Relaxed structures: TaRuCu2

In TaRuCu2, one Ru atom in 9 was replaced by Co, Ni or Mo. All runs used one cell of 36 atoms, in which the atoms and the lattice relaxed.

TaRuCu2 (I4/mmm), relaxed in r2SCAN+rVV10:
{"group": "I4/mmm", "cell": {"a": 3.631, "c": 8.124}, "sites": [["Cu", "4d", 0, 0.5, 0.25], ["Ru", "2b", 0, 0, 0.5], ["Ta", "2a", 0, 0, 0]]}

Co substituting for Ru in TaRuCu2 (I4/mmm), 1 in 9, relaxed in r2SCAN:
{"group": "I4/mmm", "cell": {"a": 10.886, "c": 8.158}, "sites": [["Co", "2b", 0, 0, 0.5], ["Cu", "4d", 0, 0.5, 0.25], ["Cu", "16k", 0.1669, 0.3331, 0.25], ["Cu", "16n", 0, 0.1651, 0.2518], ["Ru", "8h", 0.1677, 0.1677, 0], ["Ru", "8j", 0, 0.3336, 0.5], ["Ta", "2a", 0, 0, 0], ["Ta", "8h", 0.1644, 0.1644, 0.5], ["Ta", "8i", 0, 0.3328, 0]]}

Co substituting for Ru in TaRuCu2 (I4/mmm), 1 in 9, relaxed in PBEsol:
{"group": "I4/mmm", "cell": {"a": 10.872, "c": 8.077}, "sites": [["Co", "2b", 0, 0, 0.5], ["Cu", "4d", 0, 0.5, 0.25], ["Cu", "16k", 0.1669, 0.3331, 0.25], ["Cu", "16n", 0, 0.1651, 0.2516], ["Ru", "8h", 0.1677, 0.1677, 0], ["Ru", "8j", 0, 0.3335, 0.5], ["Ta", "2a", 0, 0, 0], ["Ta", "8h", 0.1645, 0.1645, 0.5], ["Ta", "8i", 0, 0.3328, 0]]}

Co substituting for Ru in TaRuCu2 (I4/mmm), 1 in 9, relaxed in r2SCAN+rVV10:
{"group": "I4/mmm", "cell": {"a": 10.862, "c": 8.112}, "sites": [["Co", "2a", 0, 0, 0], ["Cu", "4d", 0, 0.5, 0.25], ["Cu", "16k", 0.1669, 0.3331, 0.25], ["Cu", "16n", 0, 0.165, 0.2482], ["Ru", "8h", 0.1677, 0.1677, 0.5], ["Ru", "8i", 0, 0.3336, 0], ["Ta", "2b", 0, 0, 0.5], ["Ta", "8h", 0.1644, 0.1644, 0], ["Ta", "8j", 0, 0.3327, 0.5]]}

Ni substituting for Ru in TaRuCu2 (I4/mmm), 1 in 9, relaxed in r2SCAN:
{"group": "I4/mmm", "cell": {"a": 10.925, "c": 8.117}, "sites": [["Cu", "4d", 0, 0.5, 0.25], ["Cu", "16k", 0.1667, 0.3333, 0.25], ["Cu", "16n", 0, 0.1652, 0.2469], ["Ni", "2a", 0, 0, 0], ["Ru", "8h", 0.167, 0.167, 0.5], ["Ru", "8i", 0, 0.3338, 0], ["Ta", "2b", 0, 0, 0.5], ["Ta", "8h", 0.1675, 0.1675, 0], ["Ta", "8j", 0, 0.3328, 0.5]]}

Ni substituting for Ru in TaRuCu2 (I4/mmm), 1 in 9, relaxed in PBEsol:
{"group": "I4/mmm", "cell": {"a": 10.908, "c": 8.039}, "sites": [["Cu", "4d", 0, 0.5, 0.25], ["Cu", "16k", 0.1667, 0.3333, 0.25], ["Cu", "16n", 0, 0.1653, 0.2471], ["Ni", "2a", 0, 0, 0], ["Ru", "8h", 0.167, 0.167, 0.5], ["Ru", "8i", 0, 0.3338, 0], ["Ta", "2b", 0, 0, 0.5], ["Ta", "8h", 0.1674, 0.1674, 0], ["Ta", "8j", 0, 0.3328, 0.5]]}

Ni substituting for Ru in TaRuCu2 (I4/mmm), 1 in 9, relaxed in r2SCAN+rVV10:
{"group": "I4/mmm", "cell": {"a": 10.9, "c": 8.072}, "sites": [["Cu", "4d", 0, 0.5, 0.25], ["Cu", "16k", 0.1667, 0.3333, 0.25], ["Cu", "16n", 0, 0.1652, 0.2531], ["Ni", "2b", 0, 0, 0.5], ["Ru", "8h", 0.167, 0.167, 0], ["Ru", "8j", 0, 0.3339, 0.5], ["Ta", "2a", 0, 0, 0], ["Ta", "8h", 0.1673, 0.1673, 0.5], ["Ta", "8i", 0, 0.3327, 0]]}

Mo substituting for Ru in TaRuCu2 (I4/mmm), 1 in 9, relaxed in r2SCAN:
{"group": "I4/mmm", "cell": {"a": 10.93, "c": 8.186}, "sites": [["Cu", "4d", 0, 0.5, 0.25], ["Cu", "16k", 0.1664, 0.3336, 0.25], ["Cu", "16n", 0, 0.1673, 0.2485], ["Mo", "2b", 0, 0, 0.5], ["Ru", "8h", 0.1666, 0.1666, 0], ["Ru", "8j", 0, 0.3331, 0.5], ["Ta", "2a", 0, 0, 0], ["Ta", "8h", 0.1668, 0.1668, 0.5], ["Ta", "8i", 0, 0.3341, 0]]}

Mo substituting for Ru in TaRuCu2 (I4/mmm), 1 in 9, relaxed in PBEsol:
{"group": "I4/mmm", "cell": {"a": 10.909, "c": 8.111}, "sites": [["Cu", "4d", 0, 0.5, 0.25], ["Cu", "16k", 0.1664, 0.3336, 0.25], ["Cu", "16n", 0, 0.1673, 0.2484], ["Mo", "2b", 0, 0, 0.5], ["Ru", "8h", 0.1667, 0.1667, 0], ["Ru", "8j", 0, 0.3331, 0.5], ["Ta", "2a", 0, 0, 0], ["Ta", "8h", 0.1667, 0.1667, 0.5], ["Ta", "8i", 0, 0.3341, 0]]}

Mo substituting for Ru in TaRuCu2 (I4/mmm), 1 in 9, relaxed in r2SCAN+rVV10:
{"group": "I4/mmm", "cell": {"a": 10.906, "c": 8.141}, "sites": [["Cu", "4d", 0, 0.5, 0.25], ["Cu", "16k", 0.1664, 0.3336, 0.25], ["Cu", "16n", 0, 0.1674, 0.2516], ["Mo", "2a", 0, 0, 0], ["Ru", "8h", 0.1667, 0.1667, 0.5], ["Ru", "8i", 0, 0.3331, 0], ["Ta", "2b", 0, 0, 0.5], ["Ta", "8h", 0.1668, 0.1668, 0], ["Ta", "8j", 0, 0.3341, 0.5]]}
